Monoclinic LaLu2YO6 from first principles

LaLu2YO6 was modelled from La3YO6 (Pm; itself made from La2O3 by substitution) by replacing 66.7% of the La by Lu in an ordered pattern.

PBEsol: plane-wave DFT (our DFT code), gave the structure
SevenNet-l3i5+D3(BJ): machine-learned potential, relaxed for itself
r2SCAN: meta-GGA DFT (VASP), at the PBEsol geometry

Computing times, on virtual CPUs of a shared Intel Xeon (Granite Rapids) server
Method | k-points | One run
PBEsol (our DFT code) | 4×7×4 | 1.8 min on 1 CPU
r2SCAN (VASP) | 4×7×4 | not given
SevenNet-l3i5+D3(BJ) | n/a | under 1 s on 1 CPU
One run is the wall time to compute the 10-atom cell from scratch, at fixed geometry with those k-points, plus any analysis of its bands, orbitals and charges, which differs between methods.

Monoclinic, Pm (No. 6), with a = 5.805 Å, b = 3.633 Å, c = 6.450 Å, β = 90.7°
O 1b (0.361, 1/2, 0.334), 1a (0.639, 0, 0.176), 1b (0.990, 1/2, 0.037), 1a (0.323, 0, 0.828), 1b (0.642, 1/2, 0.653), 1a (0.009, 0, 0.483)
Y 1a (0.248, 0, 0.171)
Lu 1b (0.751, 1/2, 0.331), 1b (0.266, 1/2, 0.647)
La 1a (0.772, 0, 0.841)

La has 7 O at 2.30 to 2.70 Å; Y has 7 O at 2.19 to 2.50 Å.

At 0 K, PBEsol finds no imaginary vibration at the zone centre. Its PBEsol energy of mixing from La3YO6 and Lu3YO6 in the Pm structure is +19 meV/atom.

Property | Method and value
Band gap (eV) | PBEsol gives 3.53, r2SCAN gives 4.26
Formation energy (eV/atom) | PBEsol gives −3.515, SevenNet-l3i5+D3(BJ) gives −3.607
Volume per atom (Å³) | PBEsol gives 13.60, SevenNet-l3i5+D3(BJ) gives 13.75
Bulk modulus (GPa) | PBEsol gives 144, SevenNet-l3i5+D3(BJ) gives 138
Harmonic-mean electron mass (m_e) | PBEsol gives 0.600
Harmonic-mean hole mass (m_e) | r2SCAN gives 1.05

In PBEsol the gap is direct; the valence edge is mainly O p.